Relaxed structures: Ti2VAu

In Ti2VAu, every Au atom was replaced by Cu, Pd or Ag. Each began in the structure of Ti2VAu, and the atoms and the lattice relaxed within its symmetry.

Ti2VAu (P42/mmc), relaxed in optB88-vdW (VASP):
{"group": "P4_2/mmc", "cell": {"a": 5.015, "c": 4.996}, "sites": [["Au", "2c", 0, 0.5, 0], ["Ti", "4j", 0, 0.2531, 0.5], ["V", "2f", 0.5, 0.5, 0.25]]}

Ti2VAu (P42/mmc), relaxed in OFR2 (VASP):
{"group": "P4_2/mmc", "cell": {"a": 4.979, "c": 4.957}, "sites": [["Au", "2c", 0, 0.5, 0], ["Ti", "4j", 0, 0.2532, 0.5], ["V", "2f", 0.5, 0.5, 0.25]]}

Ti2VAu (P42/mmc), relaxed in r2SCAN+SOC (our DFT code):
{"group": "P4_2/mmc", "cell": {"a": 4.998, "c": 4.975}, "sites": [["Au", "2c", 0, 0.5, 0], ["Ti", "4j", 0, 0.2535, 0.5], ["V", "2f", 0.5, 0.5, 0.25]]}

Ti2VAu (P42/mmc), relaxed in HISS (our DFT code):
{"group": "P4_2/mmc", "cell": {"a": 5.009, "c": 4.926}, "sites": [["Au", "2c", 0, 0.5, 0], ["Ti", "4j", 0, 0.2497, 0.5], ["V", "2f", 0.5, 0.5, 0.25]]}

Ti2VCu (P42/mmc), relaxed in PBEsol (our DFT code):
{"group": "P4_2/mmc", "cell": {"a": 4.834, "c": 4.803}, "sites": [["Cu", "2c", 0, 0.5, 0], ["Ti", "4j", 0, 0.2542, 0.5], ["V", "2f", 0.5, 0.5, 0.25]]}

Ti2VCu (P42/mmc), relaxed in OFR2 (VASP):
{"group": "P4_2/mmc", "cell": {"a": 4.855, "c": 4.816}, "sites": [["Cu", "2c", 0, 0.5, 0], ["Ti", "4j", 0, 0.2541, 0.5], ["V", "2f", 0.5, 0.5, 0.25]]}

Ti2VCu (P42/mmc), relaxed in r2SCAN+SOC (our DFT code):
{"group": "P4_2/mmc", "cell": {"a": 4.876, "c": 4.837}, "sites": [["Cu", "2c", 0, 0.5, 0], ["Ti", "4j", 0, 0.2548, 0.5], ["V", "2f", 0.5, 0.5, 0.25]]}

Ti2VCu (P42/mmc), relaxed in HSE06 (our DFT code):
{"group": "P4_2/mmc", "cell": {"a": 4.881, "c": 4.824}, "sites": [["Cu", "2c", 0, 0.5, 0], ["Ti", "4j", 0, 0.2549, 0.5], ["V", "2f", 0.5, 0.5, 0.25]]}

Ti2VPd (P42/mmc), relaxed in PBEsol (our DFT code):
{"group": "P4_2/mmc", "cell": {"a": 4.926, "c": 4.869}, "sites": [["Pd", "2c", 0, 0.5, 0], ["Ti", "4j", 0, 0.2537, 0.5], ["V", "2f", 0.5, 0.5, 0.25]]}

Ti2VPd (P42/mmc), relaxed in OFR2 (VASP):
{"group": "P4_2/mmc", "cell": {"a": 4.946, "c": 4.876}, "sites": [["Pd", "2c", 0, 0.5, 0], ["Ti", "4j", 0, 0.2534, 0.5], ["V", "2f", 0.5, 0.5, 0.25]]}

Ti2VPd (P42/mmc), relaxed in r2SCAN+SOC (our DFT code):
{"group": "P4_2/mmc", "cell": {"a": 4.972, "c": 4.897}, "sites": [["Pd", "2c", 0, 0.5, 0], ["Ti", "4j", 0, 0.2539, 0.5], ["V", "2f", 0.5, 0.5, 0.25]]}

Ti2VPd (P42/mmc), relaxed in HSE06 (our DFT code):
{"group": "P4_2/mmc", "cell": {"a": 4.97, "c": 4.868}, "sites": [["Pd", "2c", 0, 0.5, 0], ["Ti", "4j", 0, 0.2538, 0.5], ["V", "2f", 0.5, 0.5, 0.25]]}

Ti2VAg (P42/mmc), relaxed in PBEsol (our DFT code):
{"group": "P4_2/mmc", "cell": {"a": 4.978, "c": 4.962}, "sites": [["Ag", "2c", 0, 0.5, 0], ["Ti", "4j", 0, 0.254, 0.5], ["V", "2f", 0.5, 0.5, 0.25]]}

Ti2VAg (P42/mmc), relaxed in optB88-vdW (VASP):
{"group": "P4_2/mmc", "cell": {"a": 5.03, "c": 5.005}, "sites": [["Ag", "2c", 0, 0.5, 0], ["Ti", "4j", 0, 0.2535, 0.5], ["V", "2f", 0.5, 0.5, 0.25]]}

Ti2VAg (P42/mmc), relaxed in OFR2 (VASP):
{"group": "P4_2/mmc", "cell": {"a": 4.996, "c": 4.972}, "sites": [["Ag", "2c", 0, 0.5, 0], ["Ti", "4j", 0, 0.2538, 0.5], ["V", "2f", 0.5, 0.5, 0.25]]}

Ti2VAg (P42/mmc), relaxed in r2SCAN+SOC (our DFT code):
{"group": "P4_2/mmc", "cell": {"a": 5.022, "c": 5.001}, "sites": [["Ag", "2c", 0, 0.5, 0], ["Ti", "4j", 0, 0.2544, 0.5], ["V", "2f", 0.5, 0.5, 0.25]]}

Ti2VAg (P42/mmc), relaxed in HISS (our DFT code):
{"group": "P4_2/mmc", "cell": {"a": 5.042, "c": 4.948}, "sites": [["Ag", "2c", 0, 0.5, 0], ["Ti", "4j", 0, 0.2511, 0.5], ["V", "2f", 0.5, 0.5, 0.25]]}

Ti2VAg (P42/mmc), relaxed in HSE06 (our DFT code):
{"group": "P4_2/mmc", "cell": {"a": 5.016, "c": 4.982}, "sites": [["Ag", "2c", 0, 0.5, 0], ["Ti", "4j", 0, 0.2543, 0.5], ["V", "2f", 0.5, 0.5, 0.25]]}

Ti2VCu (P42/mmc), held on the lattice of Ti2VAu, relaxed in r2SCAN (our DFT code):
{"group": "P4_2/mmc", "cell": {"a": 5.004, "c": 4.982}, "sites": [["Cu", "2c", 0, 0.5, 0], ["Ti", "4j", 0, 0.2546, 0.5], ["V", "2f", 0.5, 0.5, 0.25]]}

Ti2VCu (P42/mmc), held on the lattice of Ti2VAu, relaxed in PBEsol (our DFT code):
{"group": "P4_2/mmc", "cell": {"a": 4.963, "c": 4.95}, "sites": [["Cu", "2c", 0, 0.5, 0], ["Ti", "4j", 0, 0.2542, 0.5], ["V", "2f", 0.5, 0.5, 0.25]]}

Ti2VCu (P42/mmc), held on the lattice of Ti2VAu, relaxed in OFR2 (VASP):
{"group": "P4_2/mmc", "cell": {"a": 4.978, "c": 4.958}, "sites": [["Cu", "2c", 0, 0.5, 0], ["Ti", "4j", 0, 0.2539, 0.5], ["V", "2f", 0.5, 0.5, 0.25]]}

Ti2VCu (P42/mmc), held on the lattice of Ti2VAu, relaxed in r2SCAN+SOC (our DFT code):
{"group": "P4_2/mmc", "cell": {"a": 4.998, "c": 4.975}, "sites": [["Cu", "2c", 0, 0.5, 0], ["Ti", "4j", 0, 0.2546, 0.5], ["V", "2f", 0.5, 0.5, 0.25]]}

Ti2VCu (P42/mmc), held on the lattice of Ti2VAu, relaxed in HSE06 (our DFT code):
{"group": "P4_2/mmc", "cell": {"a": 5.002, "c": 4.951}, "sites": [["Cu", "2c", 0, 0.5, 0], ["Ti", "4j", 0, 0.2543, 0.5], ["V", "2f", 0.5, 0.5, 0.25]]}
